Relaxed structures: BaNi2Si

In BaNi2Si, every Ni atom was replaced by Cu or Au. Each began in the structure of BaNi2Si, and the atoms and the lattice relaxed within its symmetry.

BaNi2Si (Pmmn), relaxed in optB88-vdW (VASP):
{"group": "Pmmn", "origin": 2, "cell": {"a": 4.059, "b": 6.508, "c": 6.012}, "sites": [["Ba", "2a", 0.25, 0.25, 0.1218], ["Ni", "4e", 0.25, 0.0628, 0.5999], ["Si", "2b", 0.25, 0.75, 0.4009]]}

BaNi2Si (Pmmn), relaxed in r2SCAN+rVV10 (our DFT code):
{"group": "Pmmn", "origin": 2, "cell": {"a": 4.016, "b": 6.469, "c": 5.995}, "sites": [["Ba", "2a", 0.25, 0.25, 0.1201], ["Ni", "4e", 0.25, 0.0644, 0.5957], ["Si", "2b", 0.25, 0.75, 0.4054]]}

BaNi2Si (Pmmn), relaxed in mBEEF (VASP):
{"group": "Pmmn", "origin": 2, "cell": {"a": 4.022, "b": 6.501, "c": 6.036}, "sites": [["Ba", "2a", 0.25, 0.25, 0.1242], ["Ni", "4e", 0.25, 0.0651, 0.5937], ["Si", "2b", 0.25, 0.75, 0.4082]]}

BaNi2Si (Pmmn), relaxed in HSE06 (our DFT code):
{"group": "Pmmn", "origin": 2, "cell": {"a": 4.04, "b": 6.507, "c": 5.992}, "sites": [["Ba", "2a", 0.25, 0.25, 0.1268], ["Ni", "4e", 0.25, 0.0643, 0.5976], ["Si", "2b", 0.25, 0.75, 0.4081]]}

BaCu2Si (Pmmn), relaxed in optB88-vdW (VASP):
{"group": "Pmmn", "origin": 2, "cell": {"a": 4.238, "b": 6.592, "c": 6.094}, "sites": [["Ba", "2a", 0.25, 0.25, 0.1033], ["Cu", "4e", 0.25, 0.0578, 0.5809], ["Si", "2b", 0.25, 0.75, 0.3429]]}

BaCu2Si (Pmmn), relaxed in r2SCAN+rVV10 (our DFT code):
{"group": "Pmmn", "origin": 2, "cell": {"a": 4.184, "b": 6.582, "c": 6.044}, "sites": [["Ba", "2a", 0.25, 0.25, 0.0997], ["Cu", "4e", 0.25, 0.062, 0.5752], ["Si", "2b", 0.25, 0.75, 0.3555]]}

BaCu2Si (Pmmn), relaxed in mBEEF (VASP):
{"group": "Pmmn", "origin": 2, "cell": {"a": 4.188, "b": 6.575, "c": 6.115}, "sites": [["Ba", "2a", 0.25, 0.25, 0.1026], ["Cu", "4e", 0.25, 0.0604, 0.5773], ["Si", "2b", 0.25, 0.75, 0.3494]]}

BaCu2Si (Pmmn), relaxed in HSE06 (our DFT code):
{"group": "Pmmn", "origin": 2, "cell": {"a": 4.267, "b": 6.692, "c": 6.031}, "sites": [["Ba", "2a", 0.25, 0.25, 0.1001], ["Cu", "4e", 0.25, 0.0614, 0.5753], ["Si", "2b", 0.25, 0.75, 0.3549]]}

BaAu2Si (Pmmn), relaxed in PBEsol (our DFT code):
{"group": "Pmmn", "origin": 2, "cell": {"a": 4.496, "b": 6.88, "c": 6.274}, "sites": [["Au", "4e", 0.25, 0.0452, 0.638], ["Ba", "2a", 0.25, 0.25, 0.1219], ["Si", "2b", 0.25, 0.75, 0.3987]]}

BaAu2Si (Pmmn), relaxed in r2SCAN+rVV10 (our DFT code):
{"group": "Pmmn", "origin": 2, "cell": {"a": 4.53, "b": 6.906, "c": 6.279}, "sites": [["Au", "4e", 0.25, 0.0444, 0.6362], ["Ba", "2a", 0.25, 0.25, 0.12], ["Si", "2b", 0.25, 0.75, 0.3949]]}

BaAu2Si (Pmmn), relaxed in mBEEF (VASP):
{"group": "Pmmn", "origin": 2, "cell": {"a": 4.506, "b": 6.935, "c": 6.375}, "sites": [["Au", "4e", 0.25, 0.0493, 0.6345], ["Ba", "2a", 0.25, 0.25, 0.1204], ["Si", "2b", 0.25, 0.75, 0.4185]]}

BaAu2Si (Pmmn), relaxed in HSE06 (our DFT code):
{"group": "Pmmn", "origin": 2, "cell": {"a": 4.525, "b": 7.129, "c": 6.363}, "sites": [["Au", "4e", 0.25, 0.054, 0.639], ["Ba", "2a", 0.25, 0.25, 0.1234], ["Si", "2b", 0.25, 0.75, 0.4442]]}

BaAu2Si (Pmmn), relaxed in optB88-vdW (SIESTA):
{"group": "Pmmn", "origin": 2, "cell": {"a": 4.622, "b": 7.003, "c": 6.249}, "sites": [["Au", "4e", 0.25, 0.0395, 0.6404], ["Ba", "2a", 0.25, 0.25, 0.1242], ["Si", "2b", 0.25, 0.75, 0.3744]]}

BaCu2Si (Pmmn), held on the lattice of BaNi2Si, relaxed in PBEsol (our DFT code):
{"group": "Pmmn", "origin": 2, "cell": {"a": 4.003, "b": 6.451, "c": 5.948}, "sites": [["Ba", "2a", 0.25, 0.25, 0.1066], ["Cu", "4e", 0.25, 0.0582, 0.5884], ["Si", "2b", 0.25, 0.75, 0.3487]]}

BaCu2Si (Pmmn), held on the lattice of BaNi2Si, relaxed in r2SCAN+rVV10 (our DFT code):
{"group": "Pmmn", "origin": 2, "cell": {"a": 4.016, "b": 6.468, "c": 5.995}, "sites": [["Ba", "2a", 0.25, 0.25, 0.1055], ["Cu", "4e", 0.25, 0.0593, 0.5841], ["Si", "2b", 0.25, 0.75, 0.3467]]}

BaCu2Si (Pmmn), held on the lattice of BaNi2Si, relaxed in mBEEF (VASP):
{"group": "Pmmn", "origin": 2, "cell": {"a": 4.023, "b": 6.502, "c": 6.036}, "sites": [["Ba", "2a", 0.25, 0.25, 0.1065], ["Cu", "4e", 0.25, 0.0583, 0.5833], ["Si", "2b", 0.25, 0.75, 0.3434]]}

BaCu2Si (Pmmn), held on the lattice of BaNi2Si, relaxed in HSE06 (our DFT code):
{"group": "Pmmn", "origin": 2, "cell": {"a": 4.039, "b": 6.508, "c": 5.993}, "sites": [["Ba", "2a", 0.25, 0.25, 0.1079], ["Cu", "4e", 0.25, 0.0579, 0.5866], ["Si", "2b", 0.25, 0.75, 0.3414]]}

BaCu2Si (Pmmn), held on the lattice of BaNi2Si, relaxed in optB88-vdW (SIESTA):
{"group": "Pmmn", "origin": 2, "cell": {"a": 4.042, "b": 6.513, "c": 5.976}, "sites": [["Ba", "2a", 0.25, 0.25, 0.1108], ["Cu", "4e", 0.25, 0.0548, 0.593], ["Si", "2b", 0.25, 0.75, 0.3365]]}
